Relaxed structures: MnCo2Sn

In MnCo2Sn, a fraction x of the Co atoms was replaced by Ru. Every composition used one cell of 8 atoms with 4 of these sites, and the atoms and the lattice relaxed.

MnCo2Sn (P4/mmm), spin-polarized, relaxed in HSEsol (doubtful):
{"group": "P4/mmm", "cell": {"a": 4.129, "c": 3.21}, "sites": [["Co", "2e", 0, 0.5, 0.5], ["Mn", "1a", 0, 0, 0], ["Sn", "1c", 0.5, 0.5, 0]]}

MnCo2Sn (P4/mmm), spin-polarized, relaxed in HSE06 (doubtful):
{"group": "P4/mmm", "cell": {"a": 4.242, "c": 3.245}, "sites": [["Co", "2e", 0, 0.5, 0.5], ["Mn", "1a", 0, 0, 0], ["Sn", "1c", 0.5, 0.5, 0]]}

Mn2Co3RuSn2 (Fmmm), spin-polarized, relaxed in PBEsol:
{"group": "Fmmm", "cell": {"a": 6.336, "b": 8.206, "c": 8.284}, "sites": [["Co", "4b", 0, 0, 0.5], ["Co", "8c", 0, 0.25, 0.25], ["Mn", "8e", 0.25, 0.25, 0], ["Ru", "4a", 0, 0, 0], ["Sn", "8d", 0.25, 0, 0.25]]}

MnCoRuSn (Pmmm), spin-polarized, relaxed in r2SCAN:
{"group": "Pmmm", "cell": {"a": 3.139, "b": 4.286, "c": 4.29}, "sites": [["Co", "1d", 0.5, 0, 0.5], ["Mn", "1a", 0, 0, 0], ["Ru", "1f", 0.5, 0.5, 0], ["Sn", "1g", 0, 0.5, 0.5]]}

MnCoRuSn (Pmmm), spin-polarized, relaxed in HSEsol:
{"group": "Pmmm", "cell": {"a": 3.148, "b": 4.276, "c": 4.311}, "sites": [["Co", "1f", 0.5, 0.5, 0], ["Mn", "1a", 0, 0, 0], ["Ru", "1d", 0.5, 0, 0.5], ["Sn", "1g", 0, 0.5, 0.5]]}

MnCoRuSn (Pmmm), spin-polarized, relaxed in HSE06:
{"group": "Pmmm", "cell": {"a": 3.192, "b": 4.318, "c": 4.364}, "sites": [["Co", "1f", 0.5, 0.5, 0], ["Mn", "1a", 0, 0, 0], ["Ru", "1d", 0.5, 0, 0.5], ["Sn", "1g", 0, 0.5, 0.5]]}

Mn2CoRu3Sn2 (Fmmm), spin-polarized, relaxed in PBEsol:
{"group": "Fmmm", "cell": {"a": 6.252, "b": 8.527, "c": 8.564}, "sites": [["Co", "4b", 0, 0, 0.5], ["Mn", "8d", 0.25, 0, 0.25], ["Ru", "4a", 0, 0, 0], ["Ru", "8c", 0, 0.25, 0.25], ["Sn", "8e", 0.25, 0.25, 0]]}

MnRu2Sn (P4/mmm), spin-polarized, relaxed in r2SCAN:
{"group": "P4/mmm", "cell": {"a": 4.363, "c": 3.151}, "sites": [["Mn", "1a", 0, 0, 0], ["Ru", "2e", 0, 0.5, 0.5], ["Sn", "1c", 0.5, 0.5, 0]]}

MnRu2Sn (P4/mmm), spin-polarized, relaxed in PBEsol:
{"group": "P4/mmm", "cell": {"a": 4.314, "c": 3.135}, "sites": [["Mn", "1a", 0, 0, 0], ["Ru", "2e", 0, 0.5, 0.5], ["Sn", "1c", 0.5, 0.5, 0]]}

MnRu2Sn (P4/mmm), spin-polarized, relaxed in HSE06:
{"group": "P4/mmm", "cell": {"a": 4.381, "c": 3.145}, "sites": [["Mn", "1a", 0, 0, 0], ["Ru", "2e", 0, 0.5, 0.5], ["Sn", "1c", 0.5, 0.5, 0]]}
